Crystal record: Na2HfCr3O8 (R-3m)

The starting structure is that of Li2TiCr3O8 (C2/c), with Ti replaced by Hf, and Li replaced by Na.

Method
VASP relaxed the atoms and the lattice in PBE+U, with PBE PAW potentials (O, Na_pv, Cr_pv, Hf_pv), a 520 eV cutoff, Gaussian smearing of 0.05 eV, U = 3.7 eV on Cr d and 4×4×4 k-points along the computed cell's own vectors. r2SCAN was run once at that geometry, with no U, from the same starting spins. Its potential for Cr has the 3p shell in the core. The spins are collinear and spin–orbit coupling is left out, so no moment has an orbital part. An atom's moment is the part within a sphere round it, so the atoms' moments needn't add up to the cell's. In a test, such moments on V to Ni lay typically 0.2 to 0.4 μB from measured ordered moments. In a test, a search of spin orders like the one below ended with antiparallel spins for three in four known antiferromagnets, and with parallel ones for seven in eight ferromagnets.

Computing times, on virtual CPUs of a shared Intel Xeon server
Method | k-points | Work | Runs | Total CPU time
PBE+U (VASP) | 4×4×4 | 1 cell of 28 atoms, relaxed | 5 | 8.1 h
r2SCAN (VASP) | 4×4×4 | 1 cell of 28 atoms, fixed geometry | 1 | 71 min
A total includes any relaxation, mostly from another method's geometry, and further runs for band edges, spin states, other properties or references, whose cells and meshes can differ.

In a metal, r2SCAN tends to overstate moments. The PBE+U formation energy is against the pure elements, each relaxed by the same method but with no U on Cr. It includes the fitted corrections of Wang et al. (2021) that the Materials Project uses: −0.687 eV for each O and −1.999 eV for each Cr. In a test on known compounds, such values lay typically 0.05 eV per atom from measured enthalpies, and over 0.18 in one case of ten. It doesn't show whether the crystal is stable against other compounds.

Structure
The crystal is trigonal (R-3m). Its 28-atom cell in extended XYZ format, in Å:
28
Lattice="5.3617 -3.0956 -0.0038 5.3617 3.0956 -0.0038 -3.5672 0 10.2393" pbc="T T T"
O 4.472 1.548 6.061
O 6.256 -1.548 0.942
O 0.9 1.548 9.29
O 2.684 -1.548 4.17
O -0.12 -0.214 3.972
O 3.458 -0.214 9.088
O 2.93 1.548 3.97
O 1.147 -1.548 9.09
O 5.241 0.214 3.968
O -1.904 0.214 9.092
O 9.06 -0.214 1.14
O 1.915 -0.214 6.263
O 6.01 1.548 1.142
O 4.226 -1.548 6.262
O 3.699 0.214 1.144
O 7.277 0.214 6.259
Na 4.474 1.548 8.297
Na 6.258 -1.548 3.177
Na 0.899 1.548 7.054
Na 2.682 -1.548 1.935
Cr 2.681 1.548 -0.002
Cr 3.578 0 5.116
Cr 0 0 0
Cr -1.784 0 5.12
Cr 5.362 0 -0.004
Cr 0.897 -1.548 5.118
Hf 4.47 1.548 2.556
Hf 2.686 -1.548 7.676

Spin moments in μB, in the same order of atoms:
PBE+U: −0.12 −0.12 −0.12 −0.12 −0.06 −0.06 −0.06 −0.06 −0.06 −0.06 −0.06 −0.06 −0.06 −0.06 −0.06 −0.06 0.00 0.00 0.00 0.00 2.81 2.81 2.81 2.81 2.81 2.81 0.00 0.00
r2SCAN: −0.06 −0.06 −0.06 −0.06 −0.03 −0.03 −0.03 −0.03 −0.03 −0.03 −0.03 −0.03 −0.03 −0.03 −0.03 −0.03 0.00 0.00 0.00 0.00 2.71 2.71 2.71 2.71 2.71 2.71 0.01 0.01

Results
Net spin moment of the 28-atom cell: PBE+U gives 16.00 μB, r2SCAN gives 16.00 μB
Formation energy: PBE+U gives −2.531 eV/atom
Volume: PBE+U gives 12.14 Å³ per atom

In PBE+U the state given has parallel spins, and no gap or one of under 0.1 eV. Its spins started with sizes of 4 μB on Cr. The crystal was first relaxed from a start with parallel spins, and two other patterns of signs were then tried at that geometry. The first state is the one given. The nearest other had antiparallel spins that cancel, and lay 6 meV per atom of Cr above it. So small a difference leaves the true order open. The relaxation kept the symmetry of the atoms and their starting spins. Any distortions of under 0.02 Å were then averaged out. The crystal started in the space group C2/c and ended in R-3m.